Relaxed structures: MnAl

In MnAl, one Al atom in 16 was replaced by Li or Sb. All runs used one cell of 32 atoms, in which the atoms and the lattice relaxed.

Li substituting for Al in MnAl (Pm-3m), 1 in 16, spin-polarized, relaxed in PBEsol:
{"group": "Fm-3m", "cell": {"a": 11.659}, "sites": [["Al", "4a", 0, 0, 0], ["Al", "8c", 0.25, 0.25, 0.25], ["Al", "24d", 0, 0.25, 0.25], ["Al", "24e", 0, 0, 0.2493], ["Li", "4b", 0, 0, 0.5], ["Mn", "32f", 0.1243, 0.1243, 0.3757], ["Mn", "32f", 0.1251, 0.1251, 0.1251]]}

Li substituting for Al in MnAl (Pm-3m), 1 in 16, spin-polarized, relaxed in r2SCAN (doubtful):
{"group": "Fm-3m", "cell": {"a": 12.13}, "sites": [["Al", "4a", 0, 0, 0], ["Al", "8c", 0.25, 0.25, 0.25], ["Al", "24d", 0, 0.25, 0.25], ["Al", "24e", 0, 0, 0.2512], ["Li", "4b", 0, 0, 0.5], ["Mn", "32f", 0.1247, 0.1247, 0.1247], ["Mn", "32f", 0.1249, 0.1249, 0.3751]]}

Sb substituting for Al in MnAl (Pm-3m), 1 in 16, spin-polarized, relaxed in PBEsol:
{"group": "Fm-3m", "cell": {"a": 11.695}, "sites": [["Al", "4a", 0, 0, 0], ["Al", "8c", 0.25, 0.25, 0.25], ["Al", "24d", 0, 0.25, 0.25], ["Al", "24e", 0, 0, 0.2466], ["Mn", "32f", 0.1253, 0.1253, 0.1253], ["Mn", "32f", 0.1261, 0.1261, 0.3739], ["Sb", "4b", 0, 0, 0.5]]}

Sb substituting for Al in MnAl (Pm-3m), 1 in 16, spin-polarized, relaxed in r2SCAN (doubtful):
{"group": "Fm-3m", "cell": {"a": 12.2}, "sites": [["Al", "4a", 0, 0, 0], ["Al", "8c", 0.25, 0.25, 0.25], ["Al", "24d", 0, 0.25, 0.25], ["Al", "24e", 0, 0, 0.2445], ["Mn", "32f", 0.1257, 0.1257, 0.1257], ["Mn", "32f", 0.1274, 0.1274, 0.3726], ["Sb", "4b", 0, 0, 0.5]]}
